Cu2MgZnP4O14 (C2)

This crystal was modelled from CuZnP2O7 (C2) by rearranging the Cu and Zn atoms into a pattern of space group C2/c, then replacing 50% of the Zn by Mg in an ordered pattern.

Method
VASP relaxed the cell in HSE06, with PBE PAW potentials (O, Mg, P, Cu, Zn), a 520 eV cutoff, Gaussian smearing of 0.02 eV, 25% exact exchange screened at 0.2 1/Å, and energies, forces and stresses corrected to twice the k-points along each axis by r2SCAN's change. A copy was also relaxed with r2SCAN (VASP).

Computing times, on virtual CPUs of a shared AMD EPYC server
Method | k-points | One run
HSE06 (VASP) | 2×2×2 | 25 min on 16 CPUs
r2SCAN (VASP) | 4×4×4 | 9.7 min on 16 CPUs
mBJ (VASP) | 4×4×4 | 45 min on 8 CPUs
B1WC (VASP) | 2×2×2 | 14 min on 16 CPUs
One run is the wall time to compute the 22-atom cell from scratch, at fixed geometry with those k-points, plus any analysis of its bands, orbitals and charges, which differs between methods. Semilocal runs correct the energies, forces and stresses of HSE06 (VASP) for a coarse k-mesh, and a single run's time leaves them out.

The formation energy's elemental references include orthorhombic P. The HSE06 k-mesh is coarse, which can put its gap about 0.1 eV off. Bulk Cu2MgZnP4O14 was computed with parallel spins. At its relaxed geometry under PBEsol, one antiparallel start ends within 15 meV per magnetic atom, so the true order is left open.

Properties
Property | HSE06 | r2SCAN
Band gap (eV) | 3.68 | 0.82
Formation energy (eV/atom) | −2.138 | −2.186
Spin moment per atom (μB) | 0.09 | 0.09
Volume per atom (Å³) | 10.87 | 10.74

In HSE06 the valence edge is mainly O p; the conduction edge is mainly Cu d. In GPAW, PBEsol converged to another spin state. PBEsol+DMFT in the program w2dynamics has no result, as its Monte Carlo chains kept copper's hole in too low an orbital.

Stability
At 0 K, the machine-learned potential MACE-MPA-0 finds it unstable, with imaginary vibration at the zone centre (down to 48i cm⁻¹).

Structure
The crystal is monoclinic, C2 (No. 5), with a = 9.559 Å, b = 8.209 Å, c = 6.700 Å, β = 114.6°. Its sites are O 4c (0.245, 0.319, 0.244), 4c (0.142, 0.296, 0.521), 4c (0.142, 0.801, 0.024), 4c (0.382, 0.643, 0.086), 4c (0.386, 0.150, 0.587), 4c (0.386, 0.455, 0.597), 4c (0.106, 0.449, 0.880); P 4c (0.295, 0.302, 0.499), 4c (0.297, 0.802, 0.006); Cu 2a (0, 0.988, 0), 2b (0, 0.110, 1/2); Mg 2b (0, 0.484, 1/2); Zn 2a (0, 0.608, 0).